Relaxed structures: Ga3Al2N2P3

One point defect at a time was put into Ga3Al2N2P3: Ga-on-Al antisite; N-on-P antisite (next to 4 Ga); N-on-P antisite (next to 4 Al). The perfect cell has 50 atoms. Its lattice was held, and the atoms relaxed.

Ga3Al2N2P3 (I-4m2), relaxed in HSE06:
{"group": "I-4m2", "cell": {"a": 3.589, "c": 24.945}, "sites": [["Al", "4f", 0, 0.5, 0.0576], ["Ga", "2c", 0, 0.5, 0.25], ["Ga", "4f", 0, 0.5, 0.6342], ["N", "4e", 0, 0, 0.4064], ["P", "2a", 0, 0, 0], ["P", "4e", 0, 0, 0.1924]]}

Ga3Al2N2P3 (I-4m2), relaxed in r2SCAN+D4:
{"group": "I-4m2", "cell": {"a": 3.576, "c": 24.841}, "sites": [["Al", "4e", 0, 0, 0.1922], ["Ga", "2a", 0, 0, 0], ["Ga", "4e", 0, 0, 0.3846], ["N", "4f", 0, 0.5, 0.1563], ["P", "2d", 0, 0.5, 0.75], ["P", "4f", 0, 0.5, 0.5574]]}

A neutral Ga-on-Al antisite in Ga3Al2N2P3 (I-4m2), 50-atom cell, relaxed in HSE06:
50
Lattice="-3.5885 7.177 0 7.177 3.5885 0 -5.3828 1.7943 -12.4726" pbc="T T T"
Ga -5.384 5.382 -12.467
Ga -1.793 5.383 -12.467
Ga -5.383 8.971 -12.471
P -5.382 3.587 -11.033
P -1.794 3.588 -11.032
P -5.383 7.178 -11.032
P -1.795 7.179 -11.033
P -1.794 10.766 -11.037
Ga -3.589 3.587 -9.584
Ga 0 3.588 -9.586
Ga -3.588 7.179 -9.584
Ga 0 7.177 -9.585
Ga 0 10.766 -9.586
N -3.589 1.792 -8.572
N -3.589 5.383 -8.573
N -0.001 5.384 -8.571
N -3.588 8.974 -8.572
N 0.001 8.97 -8.571
Al -5.383 5.39 -7.682
Al -1.794 5.376 -7.682
Al 1.793 5.376 -7.684
Al -5.383 8.971 -7.676
Al -1.793 8.978 -7.684
P -1.831 7.177 -6.253
P 1.831 7.177 -6.253
P -1.795 3.587 -6.237
P 1.794 3.589 -6.24
P -5.382 7.178 -6.237
Ga 0 7.177 -4.888
Al 0.001 3.563 -4.799
Al 3.588 3.614 -4.799
Al -3.597 7.171 -4.781
Al 3.597 7.183 -4.781
N 0.003 1.783 -3.895
N 0 5.33 -3.88
N -3.589 5.383 -3.893
N 3.586 5.394 -3.895
N 0 9.025 -3.88
Ga -1.794 1.794 -2.878
Ga -1.781 5.377 -2.884
Ga 1.78 5.378 -2.883
Ga -1.78 8.976 -2.883
Ga 1.781 8.977 -2.884
P -1.797 3.587 -1.428
P 1.794 3.589 -1.425
P 5.385 3.59 -1.428
P -1.788 7.176 -1.44
P 1.788 7.178 -1.44
Ga -3.581 7.178 -0.001
Ga 3.581 7.176 -0.001

A neutral Ga-on-Al antisite in Ga3Al2N2P3 (I-4m2), 50-atom cell, relaxed in PBEsol:
50
Lattice="-3.5859 7.1718 0 7.1718 3.5859 0 -5.3788 1.7929 -12.4302" pbc="T T T"
Ga -5.379 5.378 -12.425
Ga -1.793 5.38 -12.425
Ga -5.379 8.965 -12.428
P -5.378 3.584 -10.999
P -1.793 3.586 -10.998
P -5.379 7.172 -10.998
P -1.794 7.174 -10.999
P -1.793 10.758 -11.002
Ga -3.586 3.584 -9.555
Ga 0 3.586 -9.557
Ga -3.586 7.173 -9.555
Ga 0 7.172 -9.557
Ga 0 10.758 -9.557
N -3.586 1.791 -8.546
N -3.586 5.379 -8.547
N -0.001 5.381 -8.545
N -3.586 8.967 -8.546
N 0.001 8.963 -8.545
Al -5.379 5.385 -7.665
Al -1.793 5.372 -7.665
Al 1.792 5.372 -7.667
Al -5.379 8.965 -7.659
Al -1.792 8.971 -7.667
P -1.795 3.585 -6.215
P 1.793 3.586 -6.219
P -5.377 7.172 -6.215
P -1.83 7.172 -6.23
P 1.83 7.172 -6.23
Ga 0 7.172 -4.871
Al 0.001 3.562 -4.775
Al 3.585 3.61 -4.775
Al -3.595 7.166 -4.754
Al 3.595 7.178 -4.754
N 0.003 1.783 -3.876
N 0 5.332 -3.865
N -3.586 5.379 -3.874
N 3.583 5.389 -3.876
N 0 9.012 -3.865
Ga -1.793 1.793 -2.863
Ga -1.779 5.376 -2.871
Ga 1.779 5.376 -2.871
Ga -1.779 8.968 -2.871
Ga 1.779 8.968 -2.871
P -1.795 3.586 -1.42
P 1.793 3.586 -1.419
P 5.381 3.586 -1.42
P -1.788 7.172 -1.43
P 1.788 7.172 -1.43
Ga -3.579 7.173 -0.001
Ga 3.579 7.171 -0.001

A neutral Ga-on-Al antisite in Ga3Al2N2P3 (I-4m2), 50-atom cell, relaxed in r2SCAN:
50
Lattice="-3.5876 7.1753 0 7.1753 3.5876 0 -5.3814 1.7938 -12.4709" pbc="T T T"
Ga -5.382 5.381 -12.466
Ga -1.793 5.382 -12.466
Ga -5.381 8.969 -12.469
P -5.38 3.586 -11.038
P -1.794 3.587 -11.037
P -5.381 7.176 -11.037
P -1.795 7.177 -11.038
P -1.794 10.763 -11.042
Ga -3.588 3.586 -9.596
Ga 0 3.587 -9.598
Ga -3.587 7.177 -9.596
Ga 0 7.175 -9.598
Ga 0 10.764 -9.598
N -3.588 1.792 -8.575
N -3.588 5.381 -8.574
N -0.001 5.383 -8.574
N -3.587 8.971 -8.575
N 0.001 8.967 -8.574
Al -5.382 5.388 -7.681
Al -1.793 5.375 -7.681
Al 1.792 5.375 -7.683
Al -5.381 8.969 -7.676
Al -1.792 8.976 -7.683
P -1.796 3.587 -6.236
P 1.794 3.588 -6.239
P -5.38 7.176 -6.236
P -1.828 7.175 -6.249
P 1.828 7.175 -6.249
Ga 0 7.175 -4.888
Al 0.001 3.561 -4.798
Al 3.587 3.614 -4.798
Al -3.596 7.169 -4.779
Al 3.596 7.181 -4.779
N 0.002 1.783 -3.89
N 0 5.326 -3.875
N -3.588 5.381 -3.889
N 3.585 5.393 -3.89
N 0 9.024 -3.875
Ga -1.794 1.794 -2.864
Ga -1.78 5.377 -2.871
Ga 1.779 5.377 -2.871
Ga -1.779 8.973 -2.871
Ga 1.78 8.974 -2.871
P -1.796 3.587 -1.422
P 1.794 3.588 -1.419
P 5.384 3.588 -1.422
P -1.788 7.175 -1.434
P 1.788 7.176 -1.434
Ga -3.58 7.177 -0.002
Ga 3.58 7.174 -0.002

A neutral Ga-on-Al antisite in Ga3Al2N2P3 (I-4m2), 50-atom cell, relaxed in r2SCAN+D4:
50
Lattice="-3.5762 7.1524 0 7.1524 3.5762 0 -5.3643 1.7881 -12.4204" pbc="T T T"
Ga -5.365 5.364 -12.416
Ga -1.787 5.365 -12.416
Ga -5.364 8.941 -12.419
P -5.363 3.575 -10.992
P -1.788 3.576 -10.991
P -5.364 7.153 -10.991
P -1.789 7.154 -10.992
P -1.788 10.729 -10.996
Ga -3.577 3.575 -9.554
Ga 0 3.576 -9.556
Ga -3.576 7.154 -9.554
Ga 0 7.152 -9.556
Ga 0 10.729 -9.556
N -3.577 1.786 -8.54
N -3.576 5.364 -8.54
N -0.001 5.366 -8.539
N -3.576 8.942 -8.54
N 0.001 8.939 -8.539
Al -5.365 5.371 -7.652
Al -1.788 5.358 -7.652
Al 1.787 5.358 -7.654
Al -1.787 8.947 -7.654
Al -5.364 8.941 -7.646
P -1.79 3.575 -6.21
P 1.788 3.576 -6.214
P -5.363 7.153 -6.21
P -1.823 7.152 -6.224
P 1.823 7.152 -6.224
Ga 0 7.152 -4.866
Al 0.001 3.55 -4.777
Al 3.576 3.602 -4.777
Al -3.585 7.146 -4.758
Al 3.585 7.158 -4.758
N 0.002 1.777 -3.874
N 0 5.311 -3.86
N -3.576 5.364 -3.873
N 3.574 5.375 -3.874
N 0 8.994 -3.86
Ga -1.788 1.788 -2.855
Ga -1.774 5.36 -2.862
Ga 1.774 5.36 -2.862
Ga -1.774 8.945 -2.862
Ga 1.774 8.945 -2.862
P -1.791 3.576 -1.417
P 1.788 3.576 -1.415
P 5.367 3.577 -1.417
P -1.782 7.152 -1.429
P 1.782 7.153 -1.429
Ga -3.569 7.154 -0.002
Ga 3.569 7.151 -0.002

A neutral N-on-P antisite (next to 4 Ga) in Ga3Al2N2P3 (I-4m2), 50-atom cell, relaxed in HSE06:
50
Lattice="-3.5885 7.177 0 7.177 3.5885 0 -5.3828 1.7943 -12.4726" pbc="T T T"
Ga -5.438 5.389 -12.454
Ga -1.794 5.383 -12.452
Ga -8.916 8.965 -12.454
P -1.762 3.527 -11.112
P -5.353 7.242 -11.111
P -1.826 7.239 -11.112
P -1.824 10.701 -11.111
P -5.383 3.589 -11.033
Ga 0 10.766 -9.658
Ga -3.564 3.562 -9.621
Ga -0.003 3.599 -9.613
Ga -3.586 7.166 -9.613
Ga -0.024 7.204 -9.621
N -3.592 1.778 -8.596
N -3.574 5.373 -8.593
N -0.015 5.393 -8.593
N -3.589 8.971 -8.578
N 0.004 8.987 -8.596
Al -5.381 5.383 -7.679
Al -1.794 5.383 -7.67
Al 1.792 5.382 -7.679
Al -5.375 8.965 -7.665
Al -1.803 8.978 -7.665
P -1.779 3.592 -6.213
P 1.81 3.591 -6.209
P -5.398 7.174 -6.209
P -1.809 7.174 -6.213
P 1.794 7.177 -6.238
Al 0.023 3.616 -4.757
Al -3.612 7.149 -4.757
Al -0.001 7.187 -4.784
Al 3.589 7.167 -4.784
Al 3.589 3.589 -4.726
N 0 1.794 -3.877
N -3.619 5.332 -3.833
N 0.031 5.434 -3.833
N 3.559 5.415 -3.825
N 0.03 8.939 -3.825
Ga -1.791 1.768 -2.872
Ga -1.794 5.383 -2.874
Ga -1.798 8.997 -2.872
Ga 1.791 5.56 -2.717
Ga 1.798 8.794 -2.717
N 1.794 7.177 -1.496
P 5.41 3.528 -1.413
P -1.865 3.571 -1.432
P 1.767 3.649 -1.413
P -1.723 7.195 -1.432
Ga 0.254 7.179 -0.227
Ga 3.335 7.175 -0.227

A neutral N-on-P antisite (next to 4 Ga) in Ga3Al2N2P3 (I-4m2), 50-atom cell, relaxed in PBEsol:
50
Lattice="-3.5859 7.1718 0 7.1718 3.5859 0 -5.3788 1.7929 -12.4302" pbc="T T T"
Ga -5.435 5.385 -12.409
Ga -1.793 5.379 -12.408
Ga -8.909 8.958 -12.409
P -1.761 3.522 -11.078
P -5.349 7.24 -11.077
P -1.825 7.236 -11.078
P -1.823 10.689 -11.077
P -5.379 3.586 -10.997
Ga -3.561 3.559 -9.593
Ga -0.003 3.596 -9.585
Ga -3.583 7.162 -9.585
Ga -0.025 7.198 -9.593
Ga 0 10.758 -9.631
N -3.59 1.776 -8.57
N -3.571 5.368 -8.567
N -0.015 5.389 -8.567
N -3.586 8.965 -8.552
N 0.004 8.982 -8.57
Al -5.376 5.38 -7.662
Al -1.793 5.379 -7.651
Al 1.79 5.377 -7.662
Al -5.372 8.957 -7.648
Al -1.8 8.972 -7.648
P -1.777 3.589 -6.192
P 1.809 3.588 -6.188
P -5.395 7.169 -6.188
P -1.809 7.169 -6.192
P 1.793 7.172 -6.219
Al 0 7.182 -4.761
Al 3.586 7.162 -4.761
Al 0.024 3.614 -4.731
Al 3.586 3.586 -4.699
Al -3.61 7.144 -4.731
N 0 1.793 -3.861
N -3.618 5.329 -3.816
N 0.032 5.428 -3.816
N 3.554 5.41 -3.808
N 0.032 8.934 -3.808
Ga -1.789 1.766 -2.857
Ga -1.793 5.379 -2.859
Ga -1.797 8.992 -2.857
Ga 1.789 5.554 -2.705
Ga 1.797 8.789 -2.705
N 1.793 7.172 -1.492
P 5.407 3.525 -1.403
P -1.863 3.568 -1.423
P 1.765 3.647 -1.403
P -1.723 7.19 -1.423
Ga 0.254 7.174 -0.227
Ga 3.332 7.17 -0.227

A neutral N-on-P antisite (next to 4 Ga) in Ga3Al2N2P3 (I-4m2), 50-atom cell, relaxed in r2SCAN:
50
Lattice="-3.5876 7.1753 0 7.1753 3.5876 0 -5.3814 1.7938 -12.4709" pbc="T T T"
Ga -5.437 5.387 -12.454
Ga -1.794 5.381 -12.452
Ga -8.913 8.964 -12.454
P -1.762 3.53 -11.113
P -5.353 7.237 -11.114
P -1.826 7.233 -11.113
P -1.823 10.701 -11.114
P -5.381 3.588 -11.038
Ga 0 10.763 -9.668
Ga -3.564 3.561 -9.632
Ga -0.002 3.599 -9.623
Ga -3.586 7.164 -9.623
Ga -0.023 7.202 -9.632
N -3.592 1.778 -8.597
N -3.573 5.371 -8.594
N -0.014 5.392 -8.594
N -3.588 8.969 -8.58
N 0.004 8.985 -8.597
Al -5.379 5.382 -7.678
Al -1.794 5.381 -7.67
Al 1.792 5.381 -7.678
Al -5.374 8.963 -7.665
Al -1.802 8.975 -7.665
P -1.78 3.591 -6.213
P 1.809 3.59 -6.209
P -5.396 7.173 -6.209
P -1.808 7.172 -6.213
P 1.794 7.175 -6.237
Al 0.022 3.614 -4.757
Al -3.61 7.149 -4.757
Al 0 7.184 -4.782
Al 3.588 7.166 -4.782
Al 3.588 3.588 -4.727
N 0 1.794 -3.873
N -3.618 5.332 -3.83
N 0.03 5.431 -3.83
N 3.558 5.413 -3.822
N 0.03 8.937 -3.822
Ga -1.791 1.767 -2.859
Ga -1.794 5.381 -2.861
Ga -1.797 8.996 -2.859
Ga 1.79 5.556 -2.708
Ga 1.798 8.794 -2.708
N 1.794 7.175 -1.489
P 5.409 3.526 -1.407
P -1.866 3.57 -1.427
P 1.766 3.649 -1.407
P -1.722 7.193 -1.427
Ga 0.25 7.178 -0.22
Ga 3.338 7.173 -0.22

A neutral N-on-P antisite (next to 4 Ga) in Ga3Al2N2P3 (I-4m2), 50-atom cell, relaxed in r2SCAN+D4:
50
Lattice="-3.5762 7.1524 0 7.1524 3.5762 0 -5.3643 1.7881 -12.4204" pbc="T T T"
Ga -5.421 5.369 -12.403
Ga -1.788 5.364 -12.401
Ga -8.884 8.936 -12.403
P -1.757 3.517 -11.068
P -5.336 7.215 -11.068
P -1.82 7.211 -11.068
P -1.817 10.666 -11.068
P -5.364 3.576 -10.992
Ga -3.552 3.55 -9.591
Ga -0.002 3.587 -9.582
Ga -3.574 7.141 -9.582
Ga -0.024 7.179 -9.591
Ga 0 10.729 -9.627
N -3.58 1.772 -8.563
N -3.562 5.354 -8.56
N -0.014 5.375 -8.56
N 0.004 8.957 -8.563
N -3.576 8.941 -8.545
Al -5.362 5.365 -7.65
Al -1.788 5.364 -7.64
Al 1.786 5.363 -7.65
Al -5.357 8.934 -7.636
Al -1.795 8.947 -7.636
P -1.774 3.579 -6.188
P 1.803 3.579 -6.184
P -5.379 7.15 -6.184
P -1.802 7.149 -6.188
P 1.788 7.152 -6.213
Al 3.576 7.143 -4.762
Al 0 7.162 -4.762
Al 0.022 3.603 -4.735
Al 3.576 3.576 -4.705
Al -3.599 7.126 -4.735
N 0 1.788 -3.857
N -3.607 5.315 -3.814
N 0.031 5.413 -3.814
N 3.546 5.395 -3.806
N 0.031 8.909 -3.806
Ga -1.788 5.364 -2.852
Ga -1.785 1.761 -2.849
Ga -1.791 8.968 -2.849
Ga 1.784 5.539 -2.699
Ga 1.792 8.766 -2.699
N 1.788 7.152 -1.486
P 5.392 3.515 -1.402
P -1.86 3.558 -1.422
P 1.76 3.637 -1.402
P -1.716 7.171 -1.422
Ga 0.25 7.155 -0.22
Ga 3.326 7.15 -0.22

A neutral N-on-P antisite (next to 4 Al) in Ga3Al2N2P3 (I-4m2), 50-atom cell, relaxed in HSE06:
{"group": "I-4", "cell": {"a": 8.024, "c": 24.945}, "sites": [["Al", "4e", 0, 0, 0.1935], ["Al", "8g", 0.0872, 0.3248, 0.2987], ["Al", "8g", 0.0997, 0.3008, 0.6925], ["Ga", "2a", 0, 0, 0], ["Ga", "4e", 0, 0, 0.38], ["Ga", "8g", 0.0991, 0.2997, 0.5009], ["Ga", "8g", 0.1003, 0.3003, 0.1162], ["Ga", "8g", 0.1068, 0.2967, 0.882], ["N", "2c", 0, 0.5, 0.25], ["N", "4f", 0, 0.5, 0.6574], ["N", "8g", 0.0943, 0.7925, 0.1599], ["N", "8g", 0.1001, 0.7917, 0.34], ["P", "4f", 0, 0.5, 0.0571], ["P", "8g", 0.0969, 0.7999, 0.9412], ["P", "8g", 0.1, 0.8036, 0.559], ["P", "8g", 0.1061, 0.8013, 0.7492]]}

A neutral N-on-P antisite (next to 4 Al) in Ga3Al2N2P3 (I-4m2), 50-atom cell, relaxed in PBEsol:
{"group": "I-4", "cell": {"a": 8.018, "c": 24.86}, "sites": [["Al", "4f", 0, 0.5, 0.0569], ["Al", "8g", 0.0869, 0.8252, 0.5489], ["Al", "8g", 0.1, 0.8008, 0.9422], ["Ga", "2c", 0, 0.5, 0.25], ["Ga", "4f", 0, 0.5, 0.63], ["Ga", "8g", 0.0991, 0.7995, 0.751], ["Ga", "8g", 0.1, 0.8005, 0.3659], ["Ga", "8g", 0.1071, 0.7967, 0.1321], ["N", "2b", 0, 0, 0.5], ["N", "4e", 0, 0, 0.0928], ["N", "8g", 0.0944, 0.2921, 0.4099], ["N", "8g", 0.0998, 0.2913, 0.5901], ["P", "4e", 0, 0, 0.3068], ["P", "8g", 0.0967, 0.2999, 0.1913], ["P", "8g", 0.1, 0.3039, 0.8089], ["P", "8g", 0.1059, 0.3012, 0.9991]]}

A neutral N-on-P antisite (next to 4 Al) in Ga3Al2N2P3 (I-4m2), 50-atom cell, relaxed in r2SCAN:
{"group": "I-4", "cell": {"a": 8.022, "c": 24.942}, "sites": [["Al", "4e", 0, 0, 0.1934], ["Al", "8g", 0.0872, 0.3248, 0.2988], ["Al", "8g", 0.0996, 0.3006, 0.6925], ["Ga", "2a", 0, 0, 0], ["Ga", "4e", 0, 0, 0.3806], ["Ga", "8g", 0.099, 0.2997, 0.5009], ["Ga", "8g", 0.1002, 0.3004, 0.1157], ["Ga", "8g", 0.1065, 0.2968, 0.8826], ["N", "2c", 0, 0.5, 0.25], ["N", "4f", 0, 0.5, 0.6572], ["N", "8g", 0.0942, 0.7925, 0.1597], ["N", "8g", 0.1001, 0.7916, 0.3402], ["P", "4f", 0, 0.5, 0.0569], ["P", "8g", 0.0971, 0.7999, 0.9415], ["P", "8g", 0.1001, 0.8034, 0.5588], ["P", "8g", 0.1062, 0.8013, 0.7492]]}

A neutral N-on-P antisite (next to 4 Al) in Ga3Al2N2P3 (I-4m2), 50-atom cell, relaxed in r2SCAN+D4:
{"group": "I-4", "cell": {"a": 7.997, "c": 24.841}, "sites": [["Al", "4e", 0, 0, 0.1934], ["Al", "8g", 0.0872, 0.3249, 0.2988], ["Al", "8g", 0.0997, 0.3007, 0.6924], ["Ga", "2a", 0, 0, 0], ["Ga", "4e", 0, 0, 0.3804], ["Ga", "8g", 0.0991, 0.2996, 0.5009], ["Ga", "8g", 0.1002, 0.3004, 0.1157], ["Ga", "8g", 0.1067, 0.2967, 0.8825], ["N", "2c", 0, 0.5, 0.25], ["N", "4f", 0, 0.5, 0.6572], ["N", "8g", 0.0943, 0.7924, 0.1598], ["N", "8g", 0.1, 0.7915, 0.3402], ["P", "4f", 0, 0.5, 0.0569], ["P", "8g", 0.097, 0.7999, 0.9414], ["P", "8g", 0.1001, 0.8036, 0.5588], ["P", "8g", 0.1061, 0.8012, 0.7492]]}
